Relaxed structures: LaPdGa5

In LaPdGa5, one La atom in 4 was replaced by Sr or Ce. All runs used one cell of 28 atoms, in which the atoms and the lattice relaxed.

LaPdGa5 (P4/mmm), relaxed in HSE06:
{"group": "P4/mmm", "cell": {"a": 4.441, "c": 7.055}, "sites": [["Ga", "1c", 0.5, 0.5, 0], ["Ga", "4i", 0, 0.5, 0.3072], ["La", "1a", 0, 0, 0], ["Pd", "1b", 0, 0, 0.5]]}

Sr substituting for La in LaPdGa5 (P4/mmm), 1 in 4, relaxed in r2SCAN:
{"group": "I4/mmm", "cell": {"a": 8.905, "c": 14.029}, "sites": [["Ga", "8h", 0.2497, 0.2497, 0], ["Ga", "16n", 0, 0.2497, 0.1539], ["Ga", "16n", 0, 0.2501, 0.3462], ["La", "2b", 0, 0, 0.5], ["La", "4c", 0, 0.5, 0], ["Pd", "4d", 0, 0.5, 0.25], ["Pd", "4e", 0, 0, 0.2499], ["Sr", "2a", 0, 0, 0]]}

Sr substituting for La in LaPdGa5 (P4/mmm), 1 in 4, relaxed in PBEsol:
{"group": "I4/mmm", "cell": {"a": 8.818, "c": 13.924}, "sites": [["Ga", "8h", 0.25, 0.25, 0], ["Ga", "16n", 0, 0.2497, 0.1529], ["Ga", "16n", 0, 0.2501, 0.3474], ["La", "2b", 0, 0, 0.5], ["La", "4c", 0, 0.5, 0], ["Pd", "4d", 0, 0.5, 0.25], ["Pd", "4e", 0, 0, 0.2501], ["Sr", "2a", 0, 0, 0]]}

Sr substituting for La in LaPdGa5 (P4/mmm), 1 in 4, relaxed in HSE06:
{"group": "I4/mmm", "cell": {"a": 8.907, "c": 14.074}, "sites": [["Ga", "8h", 0.2497, 0.2497, 0], ["Ga", "16n", 0, 0.2498, 0.1537], ["Ga", "16n", 0, 0.25, 0.3465], ["La", "2b", 0, 0, 0.5], ["La", "4c", 0, 0.5, 0], ["Pd", "4d", 0, 0.5, 0.25], ["Pd", "4e", 0, 0, 0.25], ["Sr", "2a", 0, 0, 0]]}

Ce substituting for La in LaPdGa5 (P4/mmm), 1 in 4, relaxed in r2SCAN:
{"group": "I4/mmm", "cell": {"a": 8.854, "c": 13.993}, "sites": [["Ce", "2a", 0, 0, 0], ["Ga", "8h", 0.2453, 0.2453, 0], ["Ga", "16n", 0, 0.2481, 0.1511], ["Ga", "16n", 0, 0.2499, 0.345], ["La", "2b", 0, 0, 0.5], ["La", "4c", 0, 0.5, 0], ["Pd", "4d", 0, 0.5, 0.25], ["Pd", "4e", 0, 0, 0.2484]]}

Ce substituting for La in LaPdGa5 (P4/mmm), 1 in 4, relaxed in PBEsol:
{"group": "I4/mmm", "cell": {"a": 8.773, "c": 13.891}, "sites": [["Ce", "2a", 0, 0, 0], ["Ga", "8h", 0.246, 0.246, 0], ["Ga", "16n", 0, 0.2484, 0.1503], ["Ga", "16n", 0, 0.2498, 0.3465], ["La", "2b", 0, 0, 0.5], ["La", "4c", 0, 0.5, 0], ["Pd", "4d", 0, 0.5, 0.25], ["Pd", "4e", 0, 0, 0.2486]]}

Ce substituting for La in LaPdGa5 (P4/mmm), 1 in 4, relaxed in HSE06:
{"group": "I4/mmm", "cell": {"a": 8.848, "c": 14.016}, "sites": [["Ce", "2a", 0, 0, 0], ["Ga", "8h", 0.2449, 0.2449, 0], ["Ga", "16n", 0, 0.248, 0.1504], ["Ga", "16n", 0, 0.2497, 0.3451], ["La", "2b", 0, 0, 0.5], ["La", "4c", 0, 0.5, 0], ["Pd", "4d", 0, 0.5, 0.25], ["Pd", "4e", 0, 0, 0.2479]]}
